Relaxed structures: NbVNi6

In NbVNi6, every Ni atom was replaced by Fe, Co, Rh or Pd. Each began in the structure of NbVNi6, and the atoms and the lattice relaxed within its symmetry.

NbVNi6 (P-6m2), relaxed in PBEsol (VASP):
{"group": "P-6m2", "cell": {"a": 5.006, "c": 4.185}, "sites": [["Nb", "1b", 0, 0, 0.5], ["Ni", "3j", 0.3426, 0.1713, 0], ["Ni", "3k", 0.0009, 0.5004, 0.5], ["V", "1c", "1/3", "2/3", 0]]}

NbVFe6 (P-6m2), spin-polarized, relaxed in r2SCAN (our DFT code) (doubtful):
{"group": "P-6m2", "cell": {"a": 5.108, "c": 4.521}, "sites": [["Fe", "3j", 0.3427, 0.1713, 0], ["Fe", "3k", 0.5026, 0.0052, 0.5], ["Nb", "1b", 0, 0, 0.5], ["V", "1c", "1/3", "2/3", 0]]}

NbVCo6 (P-6m2), relaxed in PBEsol (VASP):
{"group": "P-6m2", "cell": {"a": 5.017, "c": 4.027}, "sites": [["Co", "3j", 0.3511, 0.1755, 0], ["Co", "3k", 0.5034, 0.0069, 0.5], ["Nb", "1b", 0, 0, 0.5], ["V", "1c", "1/3", "2/3", 0]]}

NbVCo6 (P-6m2), relaxed in r2SCAN (our DFT code):
{"group": "P-6m2", "cell": {"a": 5.036, "c": 4.048}, "sites": [["Co", "3j", 0.3517, 0.1759, 0], ["Co", "3k", 0.5035, 0.007, 0.5], ["Nb", "1b", 0, 0, 0.5], ["V", "1c", "1/3", "2/3", 0]]}

NbVRh6 (P-6m2), relaxed in r2SCAN (our DFT code):
{"group": "P-6m2", "cell": {"a": 5.446, "c": 4.348}, "sites": [["Nb", "1b", 0, 0, 0.5], ["Rh", "3j", 0.3389, 0.1695, 0], ["Rh", "3k", 0.0021, 0.5011, 0.5], ["V", "1c", "1/3", "2/3", 0]]}

NbVPd6 (P-6m2), spin-polarized, relaxed in r2SCAN (our DFT code):
{"group": "P-6m2", "cell": {"a": 5.521, "c": 4.531}, "sites": [["Nb", "1b", 0, 0, 0.5], ["Pd", "3j", 0.3321, 0.1661, 0], ["Pd", "3k", 0.004, 0.502, 0.5], ["V", "1c", "1/3", "2/3", 0]]}

NbVRh6 (P-6m2), held on the lattice of NbVNi6, relaxed in PBEsol (VASP):
{"group": "P-6m2", "cell": {"a": 5.006, "c": 4.185}, "sites": [["Nb", "1b", 0, 0, 0.5], ["Rh", "3j", 0.3373, 0.1687, 0], ["Rh", "3k", 0.0011, 0.5005, 0.5], ["V", "1c", "1/3", "2/3", 0]]}

NbVRh6 (P-6m2), held on the lattice of NbVNi6, relaxed in r2SCAN (our DFT code):
{"group": "P-6m2", "cell": {"a": 5.022, "c": 4.202}, "sites": [["Nb", "1b", 0, 0, 0.5], ["Rh", "3j", 0.3373, 0.1687, 0], ["Rh", "3k", 0.0011, 0.5006, 0.5], ["V", "1c", "1/3", "2/3", 0]]}
